Relaxed structures: Ba2RuH6

In Ba2RuH6, every Ru atom was replaced by Fe or Os. Each began in the structure of Ba2RuH6, and the atoms and the lattice relaxed within its symmetry.

Ba2RuH6 (Fm-3m), relaxed in HSE06 (our DFT code):
{"group": "Fm-3m", "cell": {"a": 8.01}, "sites": [["Ba", "8c", 0.25, 0.25, 0.25], ["H", "24e", 0, 0, 0.2156], ["Ru", "4a", 0, 0, 0]]}

Ba2RuH6 (Fm-3m), relaxed in WC (GPAW):
{"group": "Fm-3m", "cell": {"a": 7.953}, "sites": [["Ba", "8c", 0.25, 0.25, 0.25], ["H", "24e", 0, 0, 0.2164], ["Ru", "4a", 0, 0, 0]]}

Ba2RuH6 (Fm-3m), relaxed in MS-B86bl (VASP):
{"group": "Fm-3m", "cell": {"a": 8.076}, "sites": [["Ba", "8c", 0.25, 0.25, 0.25], ["H", "24e", 0, 0, 0.2148], ["Ru", "4a", 0, 0, 0]]}

Ba2RuH6 (Fm-3m), relaxed in revTPSS (VASP):
{"group": "Fm-3m", "cell": {"a": 7.97}, "sites": [["Ba", "8c", 0.25, 0.25, 0.25], ["H", "24e", 0, 0, 0.2204], ["Ru", "4a", 0, 0, 0]]}

Ba2RuH6 (Fm-3m), relaxed in TPSSh (VASP):
{"group": "Fm-3m", "cell": {"a": 7.979}, "sites": [["Ba", "8c", 0.25, 0.25, 0.25], ["H", "24e", 0, 0, 0.2188], ["Ru", "4a", 0, 0, 0]]}

Ba2FeH6 (Fm-3m), relaxed in PBEsol (Quantum ESPRESSO):
{"group": "Fm-3m", "cell": {"a": 7.775}, "sites": [["Ba", "8c", 0.25, 0.25, 0.25], ["Fe", "4a", 0, 0, 0], ["H", "24e", 0, 0, 0.2074]]}

Ba2FeH6 (Fm-3m), relaxed in WC (GPAW):
{"group": "Fm-3m", "cell": {"a": 7.783}, "sites": [["Ba", "8c", 0.25, 0.25, 0.25], ["Fe", "4a", 0, 0, 0], ["H", "24e", 0, 0, 0.2081]]}

Ba2FeH6 (Fm-3m), relaxed in MS-B86bl (VASP):
{"group": "Fm-3m", "cell": {"a": 7.892}, "sites": [["Ba", "8c", 0.25, 0.25, 0.25], ["Fe", "4a", 0, 0, 0], ["H", "24e", 0, 0, 0.2084]]}

Ba2FeH6 (Fm-3m), relaxed in revTPSS (VASP):
{"group": "Fm-3m", "cell": {"a": 7.796}, "sites": [["Ba", "8c", 0.25, 0.25, 0.25], ["Fe", "4a", 0, 0, 0], ["H", "24e", 0, 0, 0.2123]]}

Ba2FeH6 (Fm-3m), relaxed in TPSSh (VASP):
{"group": "Fm-3m", "cell": {"a": 7.793}, "sites": [["Ba", "8c", 0.25, 0.25, 0.25], ["Fe", "4a", 0, 0, 0], ["H", "24e", 0, 0, 0.212]]}

Ba2OsH6 (Fm-3m), relaxed in PBEsol (Quantum ESPRESSO):
{"group": "Fm-3m", "cell": {"a": 7.976}, "sites": [["Ba", "8c", 0.25, 0.25, 0.25], ["H", "24e", 0, 0, 0.217], ["Os", "4a", 0, 0, 0]]}

Ba2OsH6 (Fm-3m), relaxed in WC (GPAW):
{"group": "Fm-3m", "cell": {"a": 7.982}, "sites": [["Ba", "8c", 0.25, 0.25, 0.25], ["H", "24e", 0, 0, 0.2167], ["Os", "4a", 0, 0, 0]]}

Ba2OsH6 (Fm-3m), relaxed in revTPSS (VASP):
{"group": "Fm-3m", "cell": {"a": 7.993}, "sites": [["Ba", "8c", 0.25, 0.25, 0.25], ["H", "24e", 0, 0, 0.2198], ["Os", "4a", 0, 0, 0]]}
